Relaxed structures: NiSe2

In NiSe2, every Ni atom was replaced by Pd or Pt. Each began in the structure of NiSe2, and the atoms and the lattice relaxed within its symmetry.

NiSe2 (Pnnm), relaxed in r2SCAN (our DFT code):
{"group": "Pnnm", "cell": {"a": 4.891, "b": 6.002, "c": 3.651}, "sites": [["Ni", "2a", 0, 0, 0], ["Se", "4g", 0.2057, 0.3774, 0]]}

NiSe2 (Pnnm), relaxed in PBEsol (our DFT code):
{"group": "Pnnm", "cell": {"a": 4.848, "b": 5.878, "c": 3.632}, "sites": [["Ni", "2a", 0, 0, 0], ["Se", "4g", 0.212, 0.3727, 0]]}

NiSe2 (Pnnm), relaxed in optB88-vdW (VASP):
{"group": "Pnnm", "cell": {"a": 4.946, "b": 6.034, "c": 3.685}, "sites": [["Ni", "2a", 0, 0, 0], ["Se", "4g", 0.2097, 0.3744, 0]]}

NiSe2 (Pnnm), relaxed in r2SCAN+SOC (our DFT code):
{"group": "Pnnm", "cell": {"a": 4.891, "b": 6.009, "c": 3.649}, "sites": [["Ni", "2a", 0, 0, 0], ["Se", "4g", 0.2059, 0.3775, 0]]}

NiSe2 (Pnnm), relaxed in rMS-RPBEl (VASP):
{"group": "Pnnm", "cell": {"a": 4.879, "b": 5.98, "c": 3.659}, "sites": [["Ni", "2a", 0, 0, 0], ["Se", "4g", 0.2093, 0.376, 0]]}

PdSe2 (Pnnm), relaxed in r2SCAN (our DFT code):
{"group": "Pnnm", "cell": {"a": 5.101, "b": 6.19, "c": 3.951}, "sites": [["Pd", "2a", 0, 0, 0], ["Se", "4g", 0.1904, 0.3866, 0]]}

PdSe2 (Pnnm), relaxed in PBEsol (our DFT code):
{"group": "Pnnm", "cell": {"a": 5.019, "b": 6.145, "c": 3.911}, "sites": [["Pd", "2a", 0, 0, 0], ["Se", "4g", 0.1988, 0.384, 0]]}

PdSe2 (Pnnm), relaxed in optB88-vdW (VASP):
{"group": "Pnnm", "cell": {"a": 5.102, "b": 6.341, "c": 3.941}, "sites": [["Pd", "2a", 0, 0, 0], ["Se", "4g", 0.196, 0.3843, 0]]}

PdSe2 (Pnnm), relaxed in r2SCAN+SOC (our DFT code):
{"group": "Pnnm", "cell": {"a": 5.106, "b": 6.185, "c": 3.952}, "sites": [["Pd", "2a", 0, 0, 0], ["Se", "4g", 0.1905, 0.3865, 0]]}

PdSe2 (Pnnm), relaxed in rMS-RPBEl (VASP):
{"group": "Pnnm", "cell": {"a": 5.0, "b": 6.378, "c": 3.9}, "sites": [["Pd", "2a", 0, 0, 0], ["Se", "4g", 0.1973, 0.3867, 0]]}

PtSe2 (Pnnm), relaxed in r2SCAN (our DFT code):
{"group": "Pnnm", "cell": {"a": 5.522, "b": 5.912, "c": 3.861}, "sites": [["Pt", "2a", 0, 0, 0], ["Se", "4g", 0.2375, 0.3734, 0]]}

PtSe2 (Pnnm), relaxed in PBEsol (our DFT code):
{"group": "Pnnm", "cell": {"a": 5.383, "b": 5.879, "c": 3.879}, "sites": [["Pt", "2a", 0, 0, 0], ["Se", "4g", 0.2326, 0.3768, 0]]}

PtSe2 (Pnnm), relaxed in optB88-vdW (VASP):
{"group": "Pnnm", "cell": {"a": 5.485, "b": 6.031, "c": 3.912}, "sites": [["Pt", "2a", 0, 0, 0], ["Se", "4g", 0.231, 0.3751, 0]]}

PtSe2 (Pnnm), relaxed in r2SCAN+SOC (our DFT code):
{"group": "Pnnm", "cell": {"a": 5.528, "b": 5.925, "c": 3.854}, "sites": [["Pt", "2a", 0, 0, 0], ["Se", "4g", 0.2382, 0.3727, 0]]}

PtSe2 (Pnnm), relaxed in rMS-RPBEl (VASP):
{"group": "Pnnm", "cell": {"a": 5.499, "b": 5.866, "c": 3.877}, "sites": [["Pt", "2a", 0, 0, 0], ["Se", "4g", 0.239, 0.3753, 0]]}

PdSe2 (Pnnm), held on the lattice of NiSe2, relaxed in r2SCAN (our DFT code):
{"group": "Pnnm", "cell": {"a": 4.891, "b": 6.002, "c": 3.652}, "sites": [["Pd", "2a", 0, 0, 0], ["Se", "4g", 0.189, 0.3812, 0]]}

PdSe2 (Pnnm), held on the lattice of NiSe2, relaxed in PBEsol (our DFT code):
{"group": "Pnnm", "cell": {"a": 4.848, "b": 5.878, "c": 3.632}, "sites": [["Pd", "2a", 0, 0, 0], ["Se", "4g", 0.1952, 0.3792, 0]]}

PdSe2 (Pnnm), held on the lattice of NiSe2, relaxed in optB88-vdW (VASP):
{"group": "Pnnm", "cell": {"a": 4.946, "b": 6.035, "c": 3.684}, "sites": [["Pd", "2a", 0, 0, 0], ["Se", "4g", 0.1934, 0.3793, 0]]}

PdSe2 (Pnnm), held on the lattice of NiSe2, relaxed in r2SCAN+SOC (our DFT code):
{"group": "Pnnm", "cell": {"a": 4.892, "b": 6.01, "c": 3.649}, "sites": [["Pd", "2a", 0, 0, 0], ["Se", "4g", 0.189, 0.3811, 0]]}

PdSe2 (Pnnm), held on the lattice of NiSe2, relaxed in rMS-RPBEl (VASP):
{"group": "Pnnm", "cell": {"a": 4.879, "b": 5.982, "c": 3.658}, "sites": [["Pd", "2a", 0, 0, 0], ["Se", "4g", 0.1944, 0.3796, 0]]}
